Relaxed structures: InTaSe4

In InTaSe4, every In atom was replaced by Al or Ga. Each began in the structure of InTaSe4, and the atoms and the lattice relaxed within its symmetry.

InTaSe4 (P2/c), relaxed in PBEsol (our DFT code):
{"group": "P2/c", "cell": {"a": 5.846, "b": 7.639, "c": 6.484, "beta": 93.54}, "sites": [["In", "2e", 0, 0.1405, 0.75], ["Se", "4g", 0.243, 0.4042, 0.5543], ["Se", "4g", 0.2724, 0.12, 0.0899], ["Ta", "2f", 0.5, 0.3764, 0.25]]}

InTaSe4 (P2/c), relaxed in vdW-DF3-opt1 (Quantum ESPRESSO):
{"group": "P2/c", "cell": {"a": 5.87, "b": 7.676, "c": 6.515, "beta": 93.53}, "sites": [["In", "2e", 0, 0.1425, 0.75], ["Se", "4g", 0.2448, 0.4043, 0.5546], ["Se", "4g", 0.2718, 0.1199, 0.09], ["Ta", "2f", 0.5, 0.3745, 0.25]]}

AlTaSe4 (P2/c), relaxed in r2SCAN (our DFT code):
{"group": "P2/c", "cell": {"a": 5.84, "b": 7.392, "c": 6.34, "beta": 94.07}, "sites": [["Al", "2e", 0, 0.0936, 0.75], ["Se", "4g", 0.2473, 0.3798, 0.561], ["Se", "4g", 0.2498, 0.1206, 0.0744], ["Ta", "2f", 0.5, 0.3877, 0.25]]}

GaTaSe4 (P2/c), relaxed in vdW-DF3-opt1 (Quantum ESPRESSO):
{"group": "P2/c", "cell": {"a": 5.976, "b": 7.6, "c": 6.47, "beta": 101.37}, "sites": [["Ga", "2e", 0, 0.03, 0.75], ["Se", "4g", 0.2479, 0.3779, 0.5212], ["Se", "4g", 0.2639, 0.1235, 0.0688], ["Ta", "2f", 0.5, 0.4157, 0.25]]}

GaTaSe4 (P2/c), relaxed in r2SCAN (our DFT code):
{"group": "P2/c", "cell": {"a": 6.21, "b": 7.751, "c": 6.528, "beta": 103.66}, "sites": [["Ga", "2e", 0, 0.0143, 0.75], ["Se", "4g", 0.2455, 0.1289, 0.0672], ["Se", "4g", 0.2636, 0.3789, 0.5155], ["Ta", "2f", 0.5, 0.4143, 0.25]]}

GaTaSe4 (P2/c), relaxed in HSE06 (our DFT code):
{"group": "P2/c", "cell": {"a": 6.256, "b": 7.741, "c": 6.549, "beta": 104.56}, "sites": [["Ga", "2e", 0, 0.0131, 0.75], ["Se", "4g", 0.2434, 0.1294, 0.0696], ["Se", "4g", 0.2663, 0.3785, 0.5113], ["Ta", "2f", 0.5, 0.4151, 0.25]]}

GaTaSe4 (P2/c), held on the lattice of InTaSe4, relaxed in PBEsol (our DFT code):
{"group": "P2/c", "cell": {"a": 5.846, "b": 7.639, "c": 6.484, "beta": 93.54}, "sites": [["Ga", "2e", 0, 0.0539, 0.75], ["Se", "4g", 0.2462, 0.3848, 0.5532], ["Se", "4g", 0.2611, 0.1277, 0.0633], ["Ta", "2f", 0.5, 0.4046, 0.25]]}

GaTaSe4 (P2/c), held on the lattice of InTaSe4, relaxed in r2SCAN (our DFT code):
{"group": "P2/c", "cell": {"a": 5.97, "b": 7.685, "c": 6.537, "beta": 92.93}, "sites": [["Ga", "2e", 0, 0.0394, 0.75], ["Se", "4g", 0.2528, 0.1294, 0.0567], ["Se", "4g", 0.2567, 0.3834, 0.5553], ["Ta", "2f", 0.5, 0.4059, 0.25]]}

GaTaSe4 (P2/c), held on the lattice of InTaSe4, relaxed in HSE06 (our DFT code):
{"group": "P2/c", "cell": {"a": 5.972, "b": 7.719, "c": 6.487, "beta": 92.95}, "sites": [["Ga", "2e", 0, 0.0379, 0.75], ["Se", "4g", 0.2525, 0.1304, 0.0557], ["Se", "4g", 0.2568, 0.3838, 0.5552], ["Ta", "2f", 0.5, 0.4066, 0.25]]}
